Relaxed structures: Ta2NbN3

Films of Ta2NbN3 with (010) faces were cut to different thicknesses. Each has the bulk's composition, and bare surfaces. Indices refer to the conventional cell of the ordered crystal (Amm2). On the hexagonal axes of the simpler crystal in which Nb and Ta aren't told apart, (010) is of the type {11-20}. The in-plane lattice was held at the bulk's, and all atoms relaxed.

The (010) surface of Ta2NbN3 (Amm2), 4.4 Å film, relaxed in PBEsol (VASP):
18
Lattice="15.2175 0 0 0 2.8682 0 0 0 15.9288" pbc="T T F"
N 0.936 0 6.634
N 6.024 0 6.618
N 11.088 0 6.648
Ta 2.424 1.434 6.587
Ta 7.484 1.434 6.579
Nb 12.569 1.434 6.584
N 3.382 0 7.964
N 8.473 0 7.964
N 13.558 0 7.964
Ta 0.015 1.434 7.964
Nb 5.092 1.434 7.964
Ta 10.171 1.434 7.964
N 0.936 0 9.295
N 6.024 0 9.311
N 11.088 0 9.281
Ta 2.424 1.434 9.341
Nb 12.569 1.434 9.344
Ta 7.484 1.434 9.35

The (010) surface of Ta2NbN3 (Amm2), 5.9 Å film, relaxed in PBEsol (VASP):
24
Lattice="15.2175 0 0 0 2.8682 0 0 0 17.3932" pbc="T T F"
N 6.038 0 6.638
Ta 2.411 1.434 6.634
Ta 7.48 1.434 6.58
Nb 12.584 1.434 6.597
N 0.947 0 6.684
N 11.122 0 6.66
N 8.461 0 7.9
N 13.543 0 7.931
Nb 5.069 1.434 7.928
Ta 10.151 1.434 7.909
N 3.365 0 7.954
Ta 15.205 1.434 7.957
N 10.974 0 9.439
Ta 7.596 1.434 9.436
N 0.852 0 9.493
N 5.935 0 9.463
Ta 2.542 1.434 9.484
Nb 12.678 1.434 9.465
N 3.514 0 10.733
N 8.556 0 10.709
N 13.647 0 10.755
Nb 4.975 1.434 10.796
Ta 10.02 1.434 10.759
Ta 15.089 1.434 10.813

The (010) surface of Ta2NbN3 (Amm2), 7.3 Å film, relaxed in PBEsol (VASP):
30
Lattice="15.2175 0 0 0 2.8682 0 0 0 18.8576" pbc="T T F"
N 6.056 0 6.648
Ta 2.424 1.434 6.599
Ta 7.501 1.434 6.589
Nb 12.578 1.434 6.583
N 0.956 0 6.66
N 11.116 0 6.681
N 3.372 0 7.947
N 8.465 0 7.947
N 13.548 0 7.938
Nb 5.072 1.434 7.934
Ta 10.147 1.434 7.946
Ta 15.208 1.434 7.939
N 0.81 0 9.429
N 5.896 0 9.429
N 10.948 0 9.429
Ta 2.528 1.434 9.429
Ta 7.588 1.434 9.429
Nb 12.68 1.434 9.429
N 3.372 0 10.91
N 8.465 0 10.91
N 13.548 0 10.92
Nb 5.072 1.434 10.924
Ta 10.147 1.434 10.912
Ta 15.208 1.434 10.919
N 0.956 0 12.198
N 6.056 0 12.209
N 11.116 0 12.176
Ta 2.424 1.434 12.259
Ta 7.501 1.434 12.268
Nb 12.578 1.434 12.274

The (010) surface of Ta2NbN3 (Amm2), 8.8 Å film, relaxed in PBEsol (VASP):
36
Lattice="15.2175 0 0 0 2.8682 0 0 0 20.3219" pbc="T T F"
N 6.061 0 6.631
Ta 2.428 1.434 6.602
Ta 7.506 1.434 6.577
Nb 12.582 1.434 6.581
N 0.957 0 6.658
N 11.121 0 6.667
Nb 5.076 1.434 7.919
Ta 10.151 1.434 7.932
Ta 15.212 1.434 7.938
N 3.372 0 7.966
N 8.468 0 7.951
N 13.55 0 7.952
N 0.822 0 9.443
N 5.908 0 9.427
N 10.957 0 9.43
Ta 2.524 1.434 9.44
Ta 7.587 1.434 9.424
Nb 12.675 1.434 9.432
N 3.348 0 10.892
N 8.43 0 10.879
N 13.517 0 10.895
Nb 5.066 1.434 10.89
Ta 10.132 1.434 10.882
Ta 15.196 1.434 10.898
N 0.859 0 12.371
N 5.942 0 12.37
N 10.981 0 12.356
Ta 2.542 1.434 12.39
Ta 7.604 1.434 12.384
Nb 12.684 1.434 12.403
N 3.512 0 13.655
N 8.566 0 13.664
N 13.67 0 13.691
Nb 4.974 1.434 13.741
Ta 10.037 1.434 13.72
Ta 15.115 1.434 13.745
